Relaxed structures: C2H8N2

Hydrostatic pressure was applied to C2H8N2. The atoms and the lattice relaxed at each pressure.

C2H8N2 (P21/c), relaxed in r2SCAN+D4 (our DFT code):
{"group": "P2_1/c", "cell": {"a": 4.94, "b": 5.083, "c": 6.997, "beta": 110.43}, "sites": [["C", "4e", 0.4635, 0.1203, 0.9301], ["H", "4e", 0.0306, 0.0585, 0.8007], ["H", "4e", 0.12, 0.2456, 0.0022], ["H", "4e", 0.3915, 0.7182, 0.9952], ["H", "4e", 0.4922, 0.574, 0.7089], ["N", "4e", 0.1638, 0.21, 0.8729]]}

C2H8N2 (P21/c), at 1 GPa, relaxed in HSE06+D3 (VASP):
{"group": "P2_1/c", "cell": {"a": 4.883, "b": 4.968, "c": 6.938, "beta": 110.01}, "sites": [["C", "4e", 0.4631, 0.1227, 0.93], ["H", "4e", 0.0276, 0.0589, 0.7983], ["H", "4e", 0.114, 0.2497, 0.5011], ["H", "4e", 0.3918, 0.7117, 0.9951], ["H", "4e", 0.4894, 0.5767, 0.7093], ["N", "4e", 0.1619, 0.2126, 0.8724]]}

C2H8N2 (P21/c), at 1 GPa, relaxed in rVV10 (our DFT code):
{"group": "P2_1/c", "cell": {"a": 4.857, "b": 4.975, "c": 6.89, "beta": 109.28}, "sites": [["C", "4e", 0.4653, 0.1245, 0.9301], ["H", "4e", 0.0248, 0.0636, 0.7989], ["H", "4e", 0.1126, 0.2468, 0.506], ["H", "4e", 0.3872, 0.7106, 0.9937], ["H", "4e", 0.4875, 0.5783, 0.7119], ["N", "4e", 0.1605, 0.2189, 0.8738]]}

C2H8N2 (P21/c), at 1 GPa, relaxed in r2SCAN+D3(BJ) (our DFT code):
{"group": "P2_1/c", "cell": {"a": 4.791, "b": 4.951, "c": 6.857, "beta": 109.41}, "sites": [["C", "4e", 0.466, 0.1244, 0.9304], ["H", "4e", 0.023, 0.0675, 0.8012], ["H", "4e", 0.1148, 0.2444, 0.5078], ["H", "4e", 0.3826, 0.7127, 0.9936], ["H", "4e", 0.488, 0.5771, 0.7117], ["N", "4e", 0.1609, 0.221, 0.8756]]}

C2H8N2 (P21/c), at 1 GPa, relaxed in r2SCAN+D4 (our DFT code):
{"group": "P2_1/c", "cell": {"a": 4.809, "b": 4.966, "c": 6.877, "beta": 109.56}, "sites": [["C", "4e", 0.4657, 0.1239, 0.9304], ["H", "4e", 0.0238, 0.0665, 0.8014], ["H", "4e", 0.1157, 0.2454, 0.5073], ["H", "4e", 0.3837, 0.7133, 0.9938], ["H", "4e", 0.4888, 0.5768, 0.7114], ["N", "4e", 0.1612, 0.2198, 0.8754]]}

C2H8N2 (P21/c), at 2 GPa, relaxed in HSE06+D3 (VASP):
{"group": "P2_1/c", "cell": {"a": 4.785, "b": 4.895, "c": 6.826, "beta": 109.35}, "sites": [["C", "4e", 0.465, 0.1252, 0.9301], ["H", "4e", 0.023, 0.0642, 0.7977], ["H", "4e", 0.1104, 0.2444, 0.5046], ["H", "4e", 0.3861, 0.7086, 0.9934], ["H", "4e", 0.4856, 0.5791, 0.7114], ["N", "4e", 0.16, 0.2191, 0.8735]]}

C2H8N2 (P21/c), at 2 GPa, relaxed in rVV10 (our DFT code):
{"group": "P2_1/c", "cell": {"a": 4.768, "b": 4.903, "c": 6.808, "beta": 108.7}, "sites": [["C", "4e", 0.4668, 0.1267, 0.9301], ["H", "4e", 0.0201, 0.0689, 0.7995], ["H", "4e", 0.1096, 0.2408, 0.5094], ["H", "4e", 0.3817, 0.7078, 0.993], ["H", "4e", 0.4853, 0.5797, 0.7137], ["N", "4e", 0.1587, 0.2253, 0.8754]]}

C2H8N2 (P21/c), at 2 GPa, relaxed in r2SCAN+D3(BJ) (our DFT code):
{"group": "P2_1/c", "cell": {"a": 4.712, "b": 4.877, "c": 6.762, "beta": 108.89}, "sites": [["C", "4e", 0.4671, 0.1266, 0.9302], ["H", "4e", 0.0185, 0.072, 0.8019], ["H", "4e", 0.1124, 0.2387, 0.5118], ["H", "4e", 0.378, 0.7096, 0.9932], ["H", "4e", 0.487, 0.5787, 0.7143], ["N", "4e", 0.159, 0.227, 0.8773]]}

C2H8N2 (P21/c), at 2 GPa, relaxed in r2SCAN+D4 (our DFT code):
{"group": "P2_1/c", "cell": {"a": 4.727, "b": 4.891, "c": 6.779, "beta": 109.02}, "sites": [["C", "4e", 0.4668, 0.1261, 0.9302], ["H", "4e", 0.0192, 0.0712, 0.8018], ["H", "4e", 0.113, 0.2398, 0.5111], ["H", "4e", 0.3789, 0.7102, 0.9934], ["H", "4e", 0.4875, 0.5783, 0.7139], ["N", "4e", 0.1593, 0.2258, 0.877]]}

C2H8N2 (P21/c), at 3 GPa, relaxed in HSE06+D3 (VASP):
{"group": "P2_1/c", "cell": {"a": 4.71, "b": 4.837, "c": 6.735, "beta": 108.8}, "sites": [["C", "4e", 0.466, 0.1267, 0.9298], ["H", "4e", 0.019, 0.0682, 0.7977], ["H", "4e", 0.1079, 0.2404, 0.508], ["H", "4e", 0.3815, 0.7065, 0.9937], ["H", "4e", 0.4847, 0.5792, 0.7141], ["N", "4e", 0.1583, 0.2241, 0.8748]]}

C2H8N2 (P21/c), at 3 GPa, relaxed in rVV10 (our DFT code):
{"group": "P2_1/c", "cell": {"a": 4.704, "b": 4.852, "c": 6.734, "beta": 108.29}, "sites": [["C", "4e", 0.4677, 0.1282, 0.93], ["H", "4e", 0.0165, 0.0723, 0.7998], ["H", "4e", 0.1074, 0.2367, 0.5123], ["H", "4e", 0.378, 0.7058, 0.9927], ["H", "4e", 0.4842, 0.5807, 0.7157], ["N", "4e", 0.1571, 0.2297, 0.8766]]}

C2H8N2 (P21/c), at 3 GPa, relaxed in r2SCAN+D3(BJ) (our DFT code):
{"group": "P2_1/c", "cell": {"a": 4.654, "b": 4.822, "c": 6.684, "beta": 108.57}, "sites": [["C", "4e", 0.4676, 0.1282, 0.93], ["H", "4e", 0.0148, 0.0746, 0.8021], ["H", "4e", 0.1103, 0.2351, 0.5147], ["H", "4e", 0.375, 0.7071, 0.9929], ["H", "4e", 0.4867, 0.58, 0.7164], ["N", "4e", 0.1571, 0.231, 0.8783]]}

C2H8N2 (P21/c), at 3 GPa, relaxed in r2SCAN+D4 (our DFT code):
{"group": "P2_1/c", "cell": {"a": 4.667, "b": 4.832, "c": 6.701, "beta": 108.68}, "sites": [["C", "4e", 0.4673, 0.1279, 0.9301], ["H", "4e", 0.0154, 0.074, 0.802], ["H", "4e", 0.1107, 0.236, 0.5141], ["H", "4e", 0.3757, 0.7075, 0.9929], ["H", "4e", 0.4871, 0.5798, 0.716], ["N", "4e", 0.1573, 0.23, 0.8782]]}

C2H8N2 (P21/c), at 4 GPa, relaxed in HSE06+D3 (VASP):
{"group": "P2_1/c", "cell": {"a": 4.656, "b": 4.785, "c": 6.659, "beta": 108.48}, "sites": [["C", "4e", 0.4669, 0.1284, 0.9297], ["H", "4e", 0.016, 0.0716, 0.7979], ["H", "4e", 0.1065, 0.2362, 0.5108], ["H", "4e", 0.378, 0.7043, 0.9929], ["H", "4e", 0.4838, 0.5806, 0.7161], ["N", "4e", 0.1572, 0.2286, 0.8758]]}

C2H8N2 (P21/c), at 4 GPa, relaxed in rVV10 (our DFT code):
{"group": "P2_1/c", "cell": {"a": 4.653, "b": 4.81, "c": 6.671, "beta": 107.99}, "sites": [["C", "4e", 0.4683, 0.1294, 0.9298], ["H", "4e", 0.0135, 0.0746, 0.8], ["H", "4e", 0.1055, 0.2336, 0.5146], ["H", "4e", 0.3751, 0.704, 0.9925], ["H", "4e", 0.4835, 0.5815, 0.7174], ["N", "4e", 0.1556, 0.233, 0.8774]]}

C2H8N2 (P21/c), at 4 GPa, relaxed in r2SCAN+D3(BJ) (our DFT code):
{"group": "P2_1/c", "cell": {"a": 4.606, "b": 4.781, "c": 6.615, "beta": 108.31}, "sites": [["C", "4e", 0.468, 0.1293, 0.9297], ["H", "4e", 0.0116, 0.0766, 0.8022], ["H", "4e", 0.1086, 0.232, 0.517], ["H", "4e", 0.3723, 0.7054, 0.9929], ["H", "4e", 0.4863, 0.5806, 0.7185], ["N", "4e", 0.1554, 0.2341, 0.879]]}

C2H8N2 (P21/c), at 4 GPa, relaxed in r2SCAN+D4 (our DFT code):
{"group": "P2_1/c", "cell": {"a": 4.617, "b": 4.791, "c": 6.63, "beta": 108.41}, "sites": [["C", "4e", 0.4677, 0.129, 0.9297], ["H", "4e", 0.0122, 0.076, 0.8022], ["H", "4e", 0.109, 0.2327, 0.5164], ["H", "4e", 0.373, 0.7058, 0.993], ["H", "4e", 0.4868, 0.5804, 0.7181], ["N", "4e", 0.1556, 0.2332, 0.8788]]}
